Relaxed structures: MgSiAs2

In MgSiAs2, a fraction x of the Si atoms was replaced by Hf. Every composition used one cell of 8 atoms with 2 of these sites, and the atoms and the lattice relaxed.

MgHfAs2 (I-42d), relaxed in PBEsol (VASP):
{"group": "I-42d", "cell": {"a": 6.049, "c": 11.835}, "sites": [["As", "8d", 0.2392, 0.75, 0.625], ["Hf", "4b", 0, 0, 0.5], ["Mg", "4a", 0, 0, 0]]}
